Trigonal KAuCl2 from first principles

The starting structure is a calculated one from the Open Quantum Materials Database.

HSE06: hybrid DFT (VASP), gave the structure
r2SCAN: meta-GGA DFT (VASP), relaxed for itself
PET-OMat-S: machine-learned potential, relaxed for itself
rSCAN: meta-GGA DFT (Quantum ESPRESSO), at the HSE06 geometry

Computing times, on virtual CPUs of a shared Intel Xeon server
Method | k-points | One run
HSE06 (VASP) | 5×5×5 | not given
r2SCAN (VASP) | 7×7×7 | not given
rSCAN (Quantum ESPRESSO) | 7×7×7 | 5.7 min on 4 CPUs
mTASK (VASP) | 7×7×7 | not given
DD-RSH-CAM (VASP) | 4×4×4 | not given
HSE06+BSE (VASP) | 6×6×6 | not given
PET-OMat-S | n/a | under 1 s on 1 CPU
One run is the wall time to compute the 4-atom cell from scratch, at fixed geometry with those k-points, plus any analysis of its bands, orbitals and charges, which differs between methods. One run of DD-RSH-CAM (VASP) leaves out the run for its permittivity. Semilocal runs correct the energies, forces and stresses of HSE06 (VASP) for a coarse k-mesh, and a single run's time leaves them out. The time of a method with +BSE in its name includes its semilocal bands and screening, but not the run whose gap it borrows.

Property | HSE06 | r2SCAN | PET-OMat-S | rSCAN
Band gap (eV) | 4.98 | 3.95 | n/a | 3.84
Formation energy (eV/atom) | −1.210 | −1.240 | −1.267 | n/a
Volume per atom (Å³) | 39.31 | 37.54 | 40.08 | n/a
Harmonic-mean electron mass (m_e) | n/a | 0.701 | n/a | n/a
Highest TO phonon at Γ (cm⁻¹) | n/a | 337 | 326 | n/a

In HSE06 the gap is indirect. mTASK in the program VASP disagrees on the harmonic-mean electron mass, giving 1.313 m_e. The hybrid DD-RSH-CAM in the program VASP disagrees on the band gap, giving 7.54 eV. Excitons were added by the Bethe-Salpeter equation (HSE06+BSE, in VASP), on PBEsol bands moved rigidly to the gap of HSE06. In tests, such excitons' binding energies lay up to 35% above those of published calculations. The ions are held still. In a polar crystal their screening weakens the real binding, at times severalfold if it is well under 1 eV. The equation's k-mesh and limited bands can put its refractive index 5% off, or 10% near the absorption edge. HSE06's gap is often 1 to 3 eV too narrow in a wide-gap crystal, and about 1 eV in a thin film, which puts the excitons too low by as much, and an index up to 15% too high. In HSE06+BSE, the lowest direct exciton's binding energy is 2.57 eV and the mean refractive index at 589 nm is 1.74. The binding energy counts from the smallest direct gap, and that exciton is dark or weak.

At 0 K, PBEsol in the program VASP finds almost no stiffness against one strain.

Trigonal, R-3m (No. 166, hexagonal axes), with a = 4.982 Å, c = 21.944 Å
Cl 6c (0, 0, 0.3964)
K 3a (0, 0, 0)
Au 3b (0, 0, 1/2)

K has 6 Cl at 3.19 Å.